Relaxed structures: Na2LiTaS4

A uniaxial stress strained Na2LiTaS4 along [100]. Positive strain is tensile. Indices refer to the conventional cell of the ordered crystal (P-42m). The atoms and the rest of the lattice relaxed, so that the only stress is the imposed one.

Na2LiTaS4 (P-42m), relaxed in LDA (GPAW):
{"group": "P-42m", "cell": {"a": 6.701, "c": 5.938}, "sites": [["Li", "1b", 0.5, 0.5, 0.5], ["Na", "2e", 0, 0.5, 0], ["S", "4n", 0.3083, 0.3083, 0.7743], ["Ta", "1d", 0.5, 0.5, 0]]}

Na2LiTaS4 (P-42m), -2% uniaxial strain along [100], relaxed in HSE06 (our DFT code):
{"group": "P222", "cell": {"a": 6.119, "b": 6.768, "c": 6.918}, "sites": [["Li", "1h", 0.5, 0.5, 0.5], ["Na", "1c", 0, 0.5, 0], ["Na", "1d", 0, 0, 0.5], ["S", "4u", 0.2208, 0.3105, 0.6878], ["Ta", "1g", 0, 0.5, 0.5]]}

Na2LiTaS4 (P-42m), -2% uniaxial strain along [100], relaxed in PBEsol (our DFT code):
{"group": "P222", "cell": {"a": 6.062, "b": 6.723, "c": 6.873}, "sites": [["Li", "1h", 0.5, 0.5, 0.5], ["Na", "1c", 0, 0.5, 0], ["Na", "1d", 0, 0, 0.5], ["S", "4u", 0.2233, 0.3093, 0.6891], ["Ta", "1g", 0, 0.5, 0.5]]}

Na2LiTaS4 (P-42m), -2% uniaxial strain along [100], relaxed in r2SCAN (our DFT code):
{"group": "P222", "cell": {"a": 6.107, "b": 6.743, "c": 6.892}, "sites": [["Li", "1h", 0.5, 0.5, 0.5], ["Na", "1c", 0, 0.5, 0], ["Na", "1d", 0, 0, 0.5], ["S", "4u", 0.2214, 0.3093, 0.689], ["Ta", "1g", 0, 0.5, 0.5]]}

Na2LiTaS4 (P-42m), -2% uniaxial strain along [100], relaxed in LDA (GPAW):
{"group": "P222", "cell": {"a": 5.946, "b": 6.568, "c": 6.715}, "sites": [["Li", "1h", 0.5, 0.5, 0.5], ["Na", "1c", 0, 0.5, 0], ["Na", "1d", 0, 0, 0.5], ["S", "4u", 0.2263, 0.3062, 0.6923], ["Ta", "1g", 0, 0.5, 0.5]]}

Na2LiTaS4 (P-42m), -1% uniaxial strain along [100], relaxed in HSE06 (our DFT code):
{"group": "P222", "cell": {"a": 6.115, "b": 6.837, "c": 6.912}, "sites": [["Li", "1h", 0.5, 0.5, 0.5], ["Na", "1c", 0, 0.5, 0], ["Na", "1d", 0, 0, 0.5], ["S", "4u", 0.2206, 0.3116, 0.6876], ["Ta", "1g", 0, 0.5, 0.5]]}

Na2LiTaS4 (P-42m), -1% uniaxial strain along [100], relaxed in PBEsol (our DFT code):
{"group": "P222", "cell": {"a": 6.057, "b": 6.792, "c": 6.867}, "sites": [["Li", "1h", 0.5, 0.5, 0.5], ["Na", "1c", 0, 0.5, 0], ["Na", "1d", 0, 0, 0.5], ["S", "4u", 0.223, 0.3104, 0.6888], ["Ta", "1g", 0, 0.5, 0.5]]}

Na2LiTaS4 (P-42m), -1% uniaxial strain along [100], relaxed in r2SCAN (our DFT code):
{"group": "P222", "cell": {"a": 6.103, "b": 6.811, "c": 6.886}, "sites": [["Li", "1h", 0.5, 0.5, 0.5], ["Na", "1c", 0, 0.5, 0], ["Na", "1d", 0, 0, 0.5], ["S", "4u", 0.2212, 0.3104, 0.6887], ["Ta", "1g", 0, 0.5, 0.5]]}

Na2LiTaS4 (P-42m), -1% uniaxial strain along [100], relaxed in LDA (GPAW):
{"group": "P222", "cell": {"a": 5.941, "b": 6.635, "c": 6.708}, "sites": [["Li", "1h", 0.5, 0.5, 0.5], ["Na", "1c", 0, 0.5, 0], ["Na", "1d", 0, 0, 0.5], ["S", "4u", 0.226, 0.3073, 0.692], ["Ta", "1g", 0, 0.5, 0.5]]}

Na2LiTaS4 (P-42m), +1% uniaxial strain along [100], relaxed in HSE06 (our DFT code):
{"group": "P222", "cell": {"a": 6.108, "b": 6.901, "c": 6.975}, "sites": [["Li", "1h", 0.5, 0.5, 0.5], ["Na", "1c", 0, 0.5, 0], ["Na", "1d", 0, 0, 0.5], ["S", "4u", 0.2201, 0.3129, 0.3138], ["Ta", "1g", 0, 0.5, 0.5]]}

Na2LiTaS4 (P-42m), +1% uniaxial strain along [100], relaxed in PBEsol (our DFT code):
{"group": "P222", "cell": {"a": 6.05, "b": 6.854, "c": 6.929}, "sites": [["Li", "1h", 0.5, 0.5, 0.5], ["Na", "1c", 0, 0.5, 0], ["Na", "1d", 0, 0, 0.5], ["S", "4u", 0.2225, 0.3117, 0.3125], ["Ta", "1g", 0, 0.5, 0.5]]}

Na2LiTaS4 (P-42m), +1% uniaxial strain along [100], relaxed in r2SCAN (our DFT code):
{"group": "P222", "cell": {"a": 6.096, "b": 6.874, "c": 6.949}, "sites": [["Li", "1h", 0.5, 0.5, 0.5], ["Na", "1c", 0, 0.5, 0], ["Na", "1d", 0, 0, 0.5], ["S", "4u", 0.2207, 0.3118, 0.3127], ["Ta", "1g", 0, 0.5, 0.5]]}

Na2LiTaS4 (P-42m), +1% uniaxial strain along [100], relaxed in LDA (GPAW):
{"group": "P222", "cell": {"a": 5.934, "b": 6.695, "c": 6.769}, "sites": [["Li", "1h", 0.5, 0.5, 0.5], ["Na", "1c", 0, 0.5, 0], ["Na", "1d", 0, 0, 0.5], ["S", "4u", 0.2254, 0.3086, 0.3094], ["Ta", "1g", 0, 0.5, 0.5]]}

Na2LiTaS4 (P-42m), +2% uniaxial strain along [100], relaxed in HSE06 (our DFT code):
{"group": "P222", "cell": {"a": 6.105, "b": 6.896, "c": 7.045}, "sites": [["Li", "1h", 0.5, 0.5, 0.5], ["Na", "1c", 0, 0.5, 0], ["Na", "1d", 0, 0, 0.5], ["S", "4u", 0.2199, 0.3131, 0.315], ["Ta", "1g", 0, 0.5, 0.5]]}

Na2LiTaS4 (P-42m), +2% uniaxial strain along [100], relaxed in PBEsol (our DFT code):
{"group": "P222", "cell": {"a": 6.047, "b": 6.849, "c": 6.997}, "sites": [["Li", "1h", 0.5, 0.5, 0.5], ["Na", "1c", 0, 0.5, 0], ["Na", "1d", 0, 0, 0.5], ["S", "4u", 0.2223, 0.3119, 0.3137], ["Ta", "1g", 0, 0.5, 0.5]]}

Na2LiTaS4 (P-42m), +2% uniaxial strain along [100], relaxed in r2SCAN (our DFT code):
{"group": "P222", "cell": {"a": 6.093, "b": 6.869, "c": 7.018}, "sites": [["Li", "1h", 0.5, 0.5, 0.5], ["Na", "1c", 0, 0.5, 0], ["Na", "1d", 0, 0, 0.5], ["S", "4u", 0.2205, 0.312, 0.3138], ["Ta", "1g", 0, 0.5, 0.5]]}

Na2LiTaS4 (P-42m), +2% uniaxial strain along [100], relaxed in LDA (GPAW):
{"group": "P222", "cell": {"a": 5.93, "b": 6.689, "c": 6.836}, "sites": [["Li", "1h", 0.5, 0.5, 0.5], ["Na", "1c", 0, 0.5, 0], ["Na", "1d", 0, 0, 0.5], ["S", "4u", 0.2252, 0.3088, 0.3105], ["Ta", "1g", 0, 0.5, 0.5]]}

Na2LiTaS4 (P-42m), +2% uniaxial strain along [100], other dimensions held, relaxed in HSE06 (our DFT code):
{"group": "P222", "cell": {"a": 6.111, "b": 6.906, "c": 7.045}, "sites": [["Li", "1h", 0.5, 0.5, 0.5], ["Na", "1c", 0, 0.5, 0], ["Na", "1d", 0, 0, 0.5], ["S", "4u", 0.2197, 0.3133, 0.315], ["Ta", "1g", 0, 0.5, 0.5]]}

Na2LiTaS4 (P-42m), +2% uniaxial strain along [100], other dimensions held, relaxed in PBEsol (our DFT code):
{"group": "P222", "cell": {"a": 6.054, "b": 6.86, "c": 6.997}, "sites": [["Li", "1h", 0.5, 0.5, 0.5], ["Na", "1c", 0, 0.5, 0], ["Na", "1d", 0, 0, 0.5], ["S", "4u", 0.2221, 0.3121, 0.3138], ["Ta", "1g", 0, 0.5, 0.5]]}

Na2LiTaS4 (P-42m), +2% uniaxial strain along [100], other dimensions held, relaxed in r2SCAN (our DFT code):
{"group": "P222", "cell": {"a": 6.099, "b": 6.88, "c": 7.018}, "sites": [["Li", "1h", 0.5, 0.5, 0.5], ["Na", "1c", 0, 0.5, 0], ["Na", "1d", 0, 0, 0.5], ["S", "4u", 0.2203, 0.3122, 0.3139], ["Ta", "1g", 0, 0.5, 0.5]]}

Na2LiTaS4 (P-42m), +2% uniaxial strain along [100], other dimensions held, relaxed in LDA (GPAW):
{"group": "P222", "cell": {"a": 5.939, "b": 6.702, "c": 6.836}, "sites": [["Li", "1h", 0.5, 0.5, 0.5], ["Na", "1c", 0, 0.5, 0], ["Na", "1d", 0, 0, 0.5], ["S", "4u", 0.2249, 0.3091, 0.3106], ["Ta", "1g", 0, 0.5, 0.5]]}
